Relaxed structures: WMo3Te8

One point defect at a time was put into WMo3Te8: Mo vacancy (site 3 of 3); Te vacancy (site 2 of 4); Mo-on-Te antisite (site 3 of 4). The perfect cell has 24 atoms. Its lattice was held, and the atoms relaxed.

A neutral Mo vacancy (site 3 of 3) in WMo3Te8 (Pmm2), 24-atom cell, spin-polarized, relaxed in rev-vdW-DF2 (VASP):
{"group": "Amm2", "cell": {"a": 14.076, "b": 7.069, "c": 12.245}, "sites": [["Mo", "2a", 0, 0, 0.1848], ["Mo", "2b", 0.5, 0, 0.3332], ["Mo", "2b", 0.5, 0, 0.8329], ["Mo", "4e", 0.5, 0.2491, 0.5836], ["Te", "4c", 0.1205, 0, 0.8351], ["Te", "4c", 0.144, 0, 0.332], ["Te", "4c", 0.3703, 0, 0.6668], ["Te", "4c", 0.3712, 0, 0.1661], ["Te", "8f", 0.1207, 0.2487, 0.5832], ["Te", "8f", 0.3712, 0.2496, 0.9169], ["W", "4d", 0, 0.2191, 0.4076]]}

A neutral Te vacancy (site 2 of 4) in WMo3Te8 (Pmm2), 24-atom cell, relaxed in rev-vdW-DF2 (VASP):
23
Lattice="-7.0693 0 0 3.5347 0 6.1226 0 14.0755 0" pbc="T T T"
Te -5.299 1.807 1.015
Te -1.771 1.807 1.015
Te -5.308 12.245 1.02
Te -1.762 12.245 1.02
Mo -5.391 7.047 1.072
Mo -1.679 7.047 1.072
Te 0 5.173 2.041
Te -3.535 5.274 2.002
Te -3.535 8.854 2.044
W -3.535 14.06 2.045
W 0 14.072 2.045
Mo 0 7.047 3.979
Te -3.535 1.806 4.085
Te 0 1.809 4.089
Mo -3.535 7.055 4.082
Te -3.535 12.242 4.085
Te 0 12.243 4.078
Te -1.733 5.274 5.122
Te 1.733 5.274 5.122
Te -1.77 8.853 5.101
Te 1.77 8.853 5.101
Mo -1.767 14.06 5.098
Mo 1.767 14.06 5.098

A neutral Mo-on-Te antisite (site 3 of 4) in WMo3Te8 (Pmm2), 24-atom cell, spin-polarized, relaxed in rev-vdW-DF2 (VASP):
24
Lattice="-7.0693 0 0 3.5347 0 6.1226 0 14.0755 0" pbc="T T T"
Te -5.307 1.859 1.019
Te -1.762 1.859 1.019
Mo -5.294 6.994 1.021
Mo -1.775 6.994 1.021
Te -5.304 12.322 1.022
Te -1.765 12.322 1.022
Te -3.535 5.176 2.037
Te -3.535 8.825 2.037
Te 0 8.825 2.023
W -3.535 0.059 2.056
Te 0 5.193 2.058
W 0 0.101 2.218
Mo 0 1.69 4.13
Te -3.535 1.874 4.088
Mo -3.535 6.994 4.068
Mo 0 7.031 4.076
Te 0 12.124 4.078
Te -3.535 12.288 4.08
Mo -1.631 0.096 5.007
Mo 1.631 0.096 5.007
Te -1.748 5.193 5.087
Te 1.748 5.193 5.087
Te -1.779 8.823 5.105
Te 1.779 8.823 5.105
